BaSnPb2O6 (P4/mmm)

BaSnPb2O6 was built from BaSrTi2O6 (P4/mmm; itself made from BaTiO3 by substitution) by replacing Sr by Sn, then replacing Ti by Zr, then replacing Zr by Pb.

How was it computed?
We optimised the atoms and lattice with plane-wave PBEsol in VASP, keeping the symmetry. For comparison we relaxed it with the machine-learned potential MACE-MPA-0.

Computing times, on virtual CPUs of a shared server
Method | k-points | One run
PBEsol (VASP) | 7×7×4 | 3.3 min on 1 CPU
revTPSS (VASP) | 7×7×4 | 4.6 min on 2 CPUs
MACE-MPA-0 | n/a | under 1 s on 1 CPU
One run is the wall time to compute the 10-atom cell from scratch, at fixed geometry with those k-points, plus any analysis of its bands, orbitals and charges, which differs between methods.

A machine-learned potential finds that this structure, once disturbed, distorts and gains at least 163 meV per atom.

Where are the atoms?
The crystal is tetragonal (P4/mmm). Its primitive cell in POSCAR format:
BaSnPb2O6
1.0
4.2603 0 0
0 4.2603 0
0 0 8.5083
O Pb Sn Ba
6 2 1 1
Direct
0.5 0 0.7529
0 0.5 0.7529
0 0 0
0.5 0 0.2471
0 0.5 0.2471
0 0 0.5
0 0 0.7528
0 0 0.2472
0.5 0.5 0
0.5 0.5 0.5

What does the calculation predict?
Property | Method and value
Formation energy (eV/atom) | PBEsol gives −1.254, MACE-MPA-0 gives −1.327
Volume per atom (Å³) | PBEsol gives 15.44, MACE-MPA-0 gives 15.99

It has no band gap in PBEsol, and the states at the Fermi level are mainly O p.

What is known of its stability?
At 0 K, MACE-MPA-0 finds it unstable, with imaginary vibration at the zone centre (down to 222i cm⁻¹).